Relaxed structures: RbLi2SbBr6

Biaxial strain was applied to RbLi2SbBr6 in the (0001) plane. Positive strain is tensile. Indices refer to the conventional cell of the ordered crystal (R-3). The atoms and the rest of the lattice relaxed, so that the only stress is the imposed one.

RbLi2SbBr6 (R-3), relaxed in HSE06 (our DFT code):
{"group": "R-3", "cell": {"a": 6.962, "c": 24.968}, "sites": [["Br", "18f", 0.0011, 0.3376, 0.4382], ["Li", "6c", 0, 0, 0.1702], ["Rb", "3a", 0, 0, 0], ["Sb", "3b", 0, 0, 0.5]]}

RbLi2SbBr6 (R-3), relaxed in LDA (GPAW):
{"group": "R-3", "cell": {"a": 6.715, "c": 24.083}, "sites": [["Br", "18f", 0.004, 0.6578, 0.4363], ["Li", "6c", 0, 0, 0.1674], ["Rb", "3a", 0, 0, 0], ["Sb", "3b", 0, 0, 0.5]]}

RbLi2SbBr6 (R-3), relaxed in MS2 (VASP):
{"group": "R-3", "cell": {"a": 6.907, "c": 24.934}, "sites": [["Br", "18f", 0.0018, 0.6615, 0.4381], ["Li", "6c", 0, 0, 0.1694], ["Rb", "3a", 0, 0, 0], ["Sb", "3b", 0, 0, 0.5]]}

RbLi2SbBr6 (R-3), relaxed in mBEEF (VASP):
{"group": "R-3", "cell": {"a": 7.008, "c": 24.551}, "sites": [["Br", "18f", 0.0026, 0.3285, 0.2299], ["Li", "6c", 0, 0, 0.1793], ["Rb", "3a", 0, 0, 0], ["Sb", "3b", 0, 0, 0.5]]}

RbLi2SbBr6 (R-3), relaxed in vdW-DF-cx (SIESTA):
{"group": "R-3", "cell": {"a": 6.805, "c": 24.15}, "sites": [["Br", "18f", 0.0044, 0.3225, 0.7677], ["Li", "6c", 0, 0, 0.1656], ["Rb", "3a", 0, 0, 0], ["Sb", "3b", 0, 0, 0.5]]}

RbLi2SbBr6 (R-3), -1.6% biaxial strain in the (0001) plane, relaxed in HSE06 (our DFT code):
{"group": "R-3", "cell": {"a": 6.851, "c": 25.232}, "sites": [["Br", "18f", 0.0017, 0.6616, 0.4381], ["Li", "6c", 0, 0, 0.1688], ["Rb", "3a", 0, 0, 0], ["Sb", "3b", 0, 0, 0.5]]}

RbLi2SbBr6 (R-3), -1.6% biaxial strain in the (0001) plane, relaxed in PBEsol (our DFT code):
{"group": "R-3", "cell": {"a": 6.736, "c": 24.961}, "sites": [["Br", "18f", 0.0027, 0.6582, 0.4373], ["Li", "6c", 0, 0, 0.1674], ["Rb", "3a", 0, 0, 0], ["Sb", "3b", 0, 0, 0.5]]}

RbLi2SbBr6 (R-3), -1.6% biaxial strain in the (0001) plane, relaxed in r2SCAN (our DFT code):
{"group": "R-3", "cell": {"a": 6.83, "c": 25.15}, "sites": [["Br", "18f", 0.0025, 0.6607, 0.4374], ["Li", "6c", 0, 0, 0.1684], ["Rb", "3a", 0, 0, 0], ["Sb", "3b", 0, 0, 0.5]]}

RbLi2SbBr6 (R-3), -1.6% biaxial strain in the (0001) plane, relaxed in LDA (GPAW):
{"group": "R-3", "cell": {"a": 6.608, "c": 24.37}, "sites": [["Br", "18f", 0.0048, 0.3484, 0.4361], ["Li", "6c", 0, 0, 0.1666], ["Rb", "3a", 0, 0, 0], ["Sb", "3b", 0, 0, 0.5]]}

RbLi2SbBr6 (R-3), -1.6% biaxial strain in the (0001) plane, relaxed in MS2 (VASP):
{"group": "R-3", "cell": {"a": 6.797, "c": 25.201}, "sites": [["Br", "18f", 0.0024, 0.6597, 0.438], ["Li", "6c", 0, 0, 0.1683], ["Rb", "3a", 0, 0, 0], ["Sb", "3b", 0, 0, 0.5]]}

RbLi2SbBr6 (R-3), -1.6% biaxial strain in the (0001) plane, relaxed in mBEEF (VASP):
{"group": "R-3", "cell": {"a": 6.893, "c": 24.981}, "sites": [["Br", "18f", 0.0029, 0.3287, 0.771], ["Li", "6c", 0, 0, 0.1699], ["Rb", "3a", 0, 0, 0], ["Sb", "3b", 0, 0, 0.5]]}

RbLi2SbBr6 (R-3), -1.6% biaxial strain in the (0001) plane, relaxed in vdW-DF-cx (SIESTA):
{"group": "R-3", "cell": {"a": 6.696, "c": 24.479}, "sites": [["Br", "18f", 0.0063, 0.3225, 0.7677], ["Li", "6c", 0, 0, 0.1649], ["Rb", "3a", 0, 0, 0], ["Sb", "3b", 0, 0, 0.5]]}

RbLi2SbBr6 (R-3), -0.8% biaxial strain in the (0001) plane, relaxed in HSE06 (our DFT code):
{"group": "R-3", "cell": {"a": 6.906, "c": 25.098}, "sites": [["Br", "18f", 0.0014, 0.6625, 0.4382], ["Li", "6c", 0, 0, 0.1695], ["Rb", "3a", 0, 0, 0], ["Sb", "3b", 0, 0, 0.5]]}

RbLi2SbBr6 (R-3), -0.8% biaxial strain in the (0001) plane, relaxed in PBEsol (our DFT code):
{"group": "R-3", "cell": {"a": 6.791, "c": 24.832}, "sites": [["Br", "18f", 0.0022, 0.6589, 0.4374], ["Li", "6c", 0, 0, 0.1678], ["Rb", "3a", 0, 0, 0], ["Sb", "3b", 0, 0, 0.5]]}

RbLi2SbBr6 (R-3), -0.8% biaxial strain in the (0001) plane, relaxed in r2SCAN (our DFT code):
{"group": "R-3", "cell": {"a": 6.886, "c": 25.015}, "sites": [["Br", "18f", 0.0021, 0.3405, 0.4375], ["Li", "6c", 0, 0, 0.1689], ["Rb", "3a", 0, 0, 0], ["Sb", "3b", 0, 0, 0.5]]}

RbLi2SbBr6 (R-3), -0.8% biaxial strain in the (0001) plane, relaxed in LDA (GPAW):
{"group": "R-3", "cell": {"a": 6.662, "c": 24.227}, "sites": [["Br", "18f", 0.0044, 0.3473, 0.4362], ["Li", "6c", 0, 0, 0.167], ["Rb", "3a", 0, 0, 0], ["Sb", "3b", 0, 0, 0.5]]}

RbLi2SbBr6 (R-3), -0.8% biaxial strain in the (0001) plane, relaxed in MS2 (VASP):
{"group": "R-3", "cell": {"a": 6.852, "c": 25.066}, "sites": [["Br", "18f", 0.0021, 0.6605, 0.438], ["Li", "6c", 0, 0, 0.1689], ["Rb", "3a", 0, 0, 0], ["Sb", "3b", 0, 0, 0.5]]}

RbLi2SbBr6 (R-3), -0.8% biaxial strain in the (0001) plane, relaxed in mBEEF (VASP):
{"group": "R-3", "cell": {"a": 6.949, "c": 24.694}, "sites": [["Br", "18f", 0.0008, 0.673, 0.7706], ["Li", "6c", 0, 0, 0.1746], ["Rb", "3a", 0, 0, 0], ["Sb", "3b", 0, 0, 0.5]]}

RbLi2SbBr6 (R-3), -0.8% biaxial strain in the (0001) plane, relaxed in vdW-DF-cx (SIESTA):
{"group": "R-3", "cell": {"a": 6.75, "c": 24.315}, "sites": [["Br", "18f", 0.0053, 0.3224, 0.7677], ["Li", "6c", 0, 0, 0.1653], ["Rb", "3a", 0, 0, 0], ["Sb", "3b", 0, 0, 0.5]]}

RbLi2SbBr6 (R-3), +0.8% biaxial strain in the (0001) plane, relaxed in HSE06 (our DFT code):
{"group": "R-3", "cell": {"a": 7.018, "c": 24.836}, "sites": [["Br", "18f", 0.0009, 0.3364, 0.4383], ["Li", "6c", 0, 0, 0.1709], ["Rb", "3a", 0, 0, 0], ["Sb", "3b", 0, 0, 0.5]]}

RbLi2SbBr6 (R-3), +0.8% biaxial strain in the (0001) plane, relaxed in PBEsol (our DFT code):
{"group": "R-3", "cell": {"a": 6.9, "c": 24.576}, "sites": [["Br", "18f", 0.001, 0.6605, 0.4376], ["Li", "6c", 0, 0, 0.1687], ["Rb", "3a", 0, 0, 0], ["Sb", "3b", 0, 0, 0.5]]}

RbLi2SbBr6 (R-3), +0.8% biaxial strain in the (0001) plane, relaxed in r2SCAN (our DFT code):
{"group": "R-3", "cell": {"a": 6.997, "c": 24.747}, "sites": [["Br", "18f", 0.0014, 0.6634, 0.4376], ["Li", "6c", 0, 0, 0.1701], ["Rb", "3a", 0, 0, 0], ["Sb", "3b", 0, 0, 0.5]]}

RbLi2SbBr6 (R-3), +0.8% biaxial strain in the (0001) plane, relaxed in LDA (GPAW):
{"group": "R-3", "cell": {"a": 6.769, "c": 23.936}, "sites": [["Br", "18f", 0.0035, 0.345, 0.4364], ["Li", "6c", 0, 0, 0.168], ["Rb", "3a", 0, 0, 0], ["Sb", "3b", 0, 0, 0.5]]}

RbLi2SbBr6 (R-3), +0.8% biaxial strain in the (0001) plane, relaxed in MS2 (VASP):
{"group": "R-3", "cell": {"a": 6.962, "c": 24.798}, "sites": [["Br", "18f", 0.0016, 0.3392, 0.4382], ["Li", "6c", 0, 0, 0.1701], ["Rb", "3a", 0, 0, 0], ["Sb", "3b", 0, 0, 0.5]]}

RbLi2SbBr6 (R-3), +0.8% biaxial strain in the (0001) plane, relaxed in mBEEF (VASP):
{"group": "R-3", "cell": {"a": 7.061, "c": 24.221}, "sites": [["Br", "18f", 0.004, 0.344, 0.8975], ["Li", "6c", 0, 0, 0.1832], ["Rb", "3a", 0, 0, 0], ["Sb", "3b", 0, 0, 0.5]]}

RbLi2SbBr6 (R-3), +0.8% biaxial strain in the (0001) plane, relaxed in vdW-DF-cx (SIESTA):
{"group": "R-3", "cell": {"a": 6.859, "c": 23.98}, "sites": [["Br", "18f", 0.0035, 0.3227, 0.7677], ["Li", "6c", 0, 0, 0.1661], ["Rb", "3a", 0, 0, 0], ["Sb", "3b", 0, 0, 0.5]]}

RbLi2SbBr6 (R-3), +1.6% biaxial strain in the (0001) plane, relaxed in HSE06 (our DFT code):
{"group": "R-3", "cell": {"a": 7.073, "c": 24.7}, "sites": [["Br", "18f", 0.0008, 0.3351, 0.4383], ["Li", "6c", 0, 0, 0.1718], ["Rb", "3a", 0, 0, 0], ["Sb", "3b", 0, 0, 0.5]]}

RbLi2SbBr6 (R-3), +1.6% biaxial strain in the (0001) plane, relaxed in PBEsol (our DFT code):
{"group": "R-3", "cell": {"a": 6.955, "c": 24.446}, "sites": [["Br", "18f", 0.0004, 0.3392, 0.4377], ["Li", "6c", 0, 0, 0.1693], ["Rb", "3a", 0, 0, 0], ["Sb", "3b", 0, 0, 0.5]]}

RbLi2SbBr6 (R-3), +1.6% biaxial strain in the (0001) plane, relaxed in r2SCAN (our DFT code):
{"group": "R-3", "cell": {"a": 7.053, "c": 24.609}, "sites": [["Br", "18f", 0.0011, 0.6644, 0.4376], ["Li", "6c", 0, 0, 0.1709], ["Rb", "3a", 0, 0, 0], ["Sb", "3b", 0, 0, 0.5]]}

RbLi2SbBr6 (R-3), +1.6% biaxial strain in the (0001) plane, relaxed in LDA (GPAW):
{"group": "R-3", "cell": {"a": 6.823, "c": 23.79}, "sites": [["Br", "18f", 0.003, 0.3437, 0.4364], ["Li", "6c", 0, 0, 0.1686], ["Rb", "3a", 0, 0, 0], ["Sb", "3b", 0, 0, 0.5]]}

RbLi2SbBr6 (R-3), +1.6% biaxial strain in the (0001) plane, relaxed in MS2 (VASP):
{"group": "R-3", "cell": {"a": 7.018, "c": 24.659}, "sites": [["Br", "18f", 0.0014, 0.338, 0.4382], ["Li", "6c", 0, 0, 0.1709], ["Rb", "3a", 0, 0, 0], ["Sb", "3b", 0, 0, 0.5]]}

RbLi2SbBr6 (R-3), +1.6% biaxial strain in the (0001) plane, relaxed in vdW-DF-cx (SIESTA):
{"group": "R-3", "cell": {"a": 6.913, "c": 23.816}, "sites": [["Br", "18f", 0.0025, 0.6797, 0.7677], ["Li", "6c", 0, 0, 0.1667], ["Rb", "3a", 0, 0, 0], ["Sb", "3b", 0, 0, 0.5]]}

RbLi2SbBr6 (R-3), +1.6% biaxial strain in the (0001) plane, other dimensions held, relaxed in HSE06 (our DFT code):
{"group": "R-3", "cell": {"a": 7.073, "c": 24.975}, "sites": [["Br", "18f", 0.0004, 0.6655, 0.5611], ["Li", "6c", 0, 0, 0.1714], ["Rb", "3a", 0, 0, 0], ["Sb", "3b", 0, 0, 0.5]]}

RbLi2SbBr6 (R-3), +1.6% biaxial strain in the (0001) plane, other dimensions held, relaxed in PBEsol (our DFT code):
{"group": "R-3", "cell": {"a": 6.955, "c": 24.704}, "sites": [["Br", "18f", 0.0007, 0.6614, 0.5617], ["Li", "6c", 0, 0, 0.1692], ["Rb", "3a", 0, 0, 0], ["Sb", "3b", 0, 0, 0.5]]}

RbLi2SbBr6 (R-3), +1.6% biaxial strain in the (0001) plane, other dimensions held, relaxed in r2SCAN (our DFT code):
{"group": "R-3", "cell": {"a": 7.053, "c": 24.882}, "sites": [["Br", "18f", 0.0001, 0.3362, 0.5618], ["Li", "6c", 0, 0, 0.1706], ["Rb", "3a", 0, 0, 0], ["Sb", "3b", 0, 0, 0.5]]}

RbLi2SbBr6 (R-3), +1.6% biaxial strain in the (0001) plane, other dimensions held, relaxed in LDA (GPAW):
{"group": "R-3", "cell": {"a": 6.823, "c": 24.081}, "sites": [["Br", "18f", 0.0014, 0.3429, 0.4371], ["Li", "6c", 0, 0, 0.1686], ["Rb", "3a", 0, 0, 0], ["Sb", "3b", 0, 0, 0.5]]}

RbLi2SbBr6 (R-3), +1.6% biaxial strain in the (0001) plane, other dimensions held, relaxed in MS2 (VASP):
{"group": "R-3", "cell": {"a": 7.018, "c": 24.935}, "sites": [["Br", "18f", 0.0002, 0.3373, 0.4388], ["Li", "6c", 0, 0, 0.1706], ["Rb", "3a", 0, 0, 0], ["Sb", "3b", 0, 0, 0.5]]}

RbLi2SbBr6 (R-3), +1.6% biaxial strain in the (0001) plane, other dimensions held, relaxed in mBEEF (VASP):
{"group": "R-3", "cell": {"a": 7.117, "c": 24.663}, "sites": [["Br", "18f", 0.0004, 0.3304, 0.2283], ["Li", "6c", 0, 0, 0.1701], ["Rb", "3a", 0, 0, 0], ["Sb", "3b", 0, 0, 0.5]]}

RbLi2SbBr6 (R-3), +1.6% biaxial strain in the (0001) plane, other dimensions held, relaxed in vdW-DF-cx (SIESTA):
{"group": "R-3", "cell": {"a": 6.913, "c": 24.147}, "sites": [["Br", "18f", 0.0037, 0.6787, 0.7684], ["Li", "6c", 0, 0, 0.1669], ["Rb", "3a", 0, 0, 0], ["Sb", "3b", 0, 0, 0.5]]}
